Computed properties of CdZn2HgSTe3 (Amm2)

This crystal was built from CdHg3STe3 (Amm2; itself made from HgTe by substitution) by replacing 66.7% of the Hg by Zn in an ordered pattern.

Structure relaxed by r2SCAN in our DFT code. Also run on that structure: G0W0@r2SCAN (VASP). Relaxed separately: PBEsol (our DFT code).

Computing times, on virtual CPUs of a shared AMD EPYC server
Method | k-points | One run
r2SCAN (our DFT code) | 6×4×4 | 90 s on 1 CPU
PBEsol (our DFT code) | 6×4×4 | 58 s on 1 CPU
rSCAN (VASP) | 6×4×4 | not given
HISS (our DFT code) | 4×2×2 | 80 s on 1 CPU
HSE06 (VASP) | 4×2×2 | not given
G0W0@r2SCAN (VASP) | 3×2×2 | not given
evGW0@r2SCAN (VASP) | 3×2×2 | not given
One run is the wall time to compute the 8-atom cell from scratch, at fixed geometry with those k-points, plus any analysis of its bands, orbitals and charges, which differs between methods. Semilocal runs correct the energies, forces and stresses of HISS (our DFT code) and HSE06 (VASP) for a coarse k-mesh, and a single run's time leaves them out.

The G0W0@r2SCAN gap is rough, as its basis and k-mesh aren't fully converged. Spin-orbit coupling is left out of the properties listed below, though the crystal holds Hg and Te. The formation energy's elemental references include the S8 molecule.

The crystal is orthorhombic (Amm2). Its primitive cell in fractional coordinates:
a, b, c = 4.373, 7.56, 7.56 Å; α, β, γ = 69.73°, 90°, 90°
S 0.5 0.3656 0.3656
Cd 0 0.4847 0.4847
Te 0 0.3898 0.8849
Te 0 0.8849 0.3898
Te 0.5 0.8619 0.8619
Hg 0 0.9991 0.9991
Zn 0.5 0.0281 0.4859
Zn 0.5 0.4859 0.0281

At 0 K, r2SCAN finds no imaginary vibration at the zone centre. Its r2SCAN energy of mixing from CdHg3STe3 and CdZn3STe3 in the Amm2 structure is +12 meV/atom.

Property | Method and value
Band gap (eV) | r2SCAN gives 0.50, G0W0@r2SCAN gives 0.88, PBEsol gives 0.04
Formation energy (eV/atom) | r2SCAN gives −0.504, PBEsol gives −0.367
Volume per atom (Å³) | r2SCAN gives 29.30, PBEsol gives 28.55
Bulk modulus (GPa) | PBEsol gives 49

In r2SCAN the gap is direct; the valence edge is mainly Te p; the conduction edge is mainly Cd s and Zn s. The self-consistent evGW0@r2SCAN in the program VASP gives a band gap of 0.97 eV. The hybrid HISS in our DFT code disagrees on the band gap, giving 1.27 eV.